Pb2Sn2SeSTe2 (Pmm2)

This crystal was modelled from PbSnSeTe (Pmm2; itself made from PbSnTe2 by substitution) by replacing 50% of the Se by S in an ordered pattern.

How was it computed?
The geometry is from r2SCAN (VASP, 450 eV cutoff) under symmetry constraints. Values from PBEsol (VASP), the machine-learned potential PET-OMAD-S and MS2 (VASP) follow a separate relaxation.

Computing times, on virtual CPUs of a shared AMD EPYC server
Method | k-points | One run
r2SCAN (VASP) | 6×4×3 | not given
r2SCAN (GPAW) | 6×4×3 | 3 min on 8 CPUs
PBEsol (VASP) | 6×4×3 | not given
MS2 (VASP) | 6×4×3 | not given
M06-SX (VASP) | 4×3×2 | not given
HSE06 (PySCF) | 4×3×2 | not given
PET-OMAD-S | n/a | under 1 s on 1 CPU
One run is the wall time to compute the 8-atom cell from scratch, at fixed geometry with those k-points, plus any analysis of its bands, orbitals and charges, which differs between methods.

A machine-learned potential finds that this structure, once disturbed, distorts and gains at least 5 meV per atom. The formation energy's elemental references include the S8 molecule.

Where are the atoms?
The crystal is orthorhombic, Pmm2 (No. 25), with a = 4.364 Å, b = 6.290 Å, c = 8.996 Å. Its sites are S 1b (0, 1/2, 0.977); Se 1c (1/2, 0, 0.244); Sn 1d (1/2, 1/2, 0.792), 1d (1/2, 1/2, 0.251); Te 1c (1/2, 0, 0.748), 1b (0, 1/2, 0.482); Pb 1a (0, 0, 0.015), 1a (0, 0, 0.491).

What does the calculation predict?
Method | Formation energy (eV/atom) | Volume per atom (Å³)
r2SCAN | −0.431 | 30.87
PBEsol | −0.380 | 29.34
PET-OMAD-S | −0.384 | 29.35
MS2 | −0.361 | 29.50

It has no band gap in r2SCAN.

What is known of its stability?
The polar vibrations of monochalcogenides of Ge, Sn or Pb are sensitive to the pseudopotential, the basis and, with a narrow gap or none, the k-mesh. Under one functional, two programs can differ on them by tens of cm⁻¹, and even on whether the cell is stable, so a difference between methods needn't come from the functional. At 0 K, PBEsol finds it unstable, with imaginary vibration at the zone centre (down to 49i cm⁻¹).